Relaxed structures: NiPt

Hydrostatic pressure was applied to NiPt. The atoms and the lattice relaxed at each pressure.

NiPt (Pmma), spin-polarized, relaxed in r2SCAN (VASP):
{"group": "Pmma", "cell": {"a": 4.312, "b": 2.736, "c": 4.467}, "sites": [["Ni", "2e", 0.25, 0, 0.8124], ["Pt", "2f", 0.25, 0.5, 0.3059]]}

NiPt (Pmma), spin-polarized, relaxed in PBEsol (VASP):
{"group": "Pmma", "cell": {"a": 4.304, "b": 2.679, "c": 4.456}, "sites": [["Ni", "2e", 0.25, 0, 0.8202], ["Pt", "2f", 0.25, 0.5, 0.3117]]}

NiPt (Pmma), at 3 GPa, spin-polarized, relaxed in r2SCAN (VASP):
{"group": "Pmma", "cell": {"a": 4.293, "b": 2.726, "c": 4.445}, "sites": [["Ni", "2e", 0.25, 0, 0.8124], ["Pt", "2f", 0.25, 0.5, 0.3055]]}

NiPt (Pmma), at 3 GPa, spin-polarized, relaxed in PBEsol (VASP):
{"group": "Pmma", "cell": {"a": 4.288, "b": 2.669, "c": 4.437}, "sites": [["Ni", "2e", 0.25, 0, 0.8199], ["Pt", "2f", 0.25, 0.5, 0.3113]]}

NiPt (Pmma), at 6 GPa, spin-polarized, relaxed in r2SCAN (VASP):
{"group": "Pmma", "cell": {"a": 4.275, "b": 2.717, "c": 4.425}, "sites": [["Ni", "2e", 0.25, 0, 0.8122], ["Pt", "2f", 0.25, 0.5, 0.3052]]}

NiPt (Pmma), at 6 GPa, spin-polarized, relaxed in PBEsol (VASP):
{"group": "Pmma", "cell": {"a": 4.272, "b": 2.661, "c": 4.419}, "sites": [["Ni", "2e", 0.25, 0, 0.8196], ["Pt", "2f", 0.25, 0.5, 0.311]]}

NiPt (Pmma), at 9 GPa, spin-polarized, relaxed in r2SCAN (VASP):
{"group": "Pmma", "cell": {"a": 4.259, "b": 2.709, "c": 4.406}, "sites": [["Ni", "2e", 0.25, 0, 0.8121], ["Pt", "2f", 0.25, 0.5, 0.3049]]}
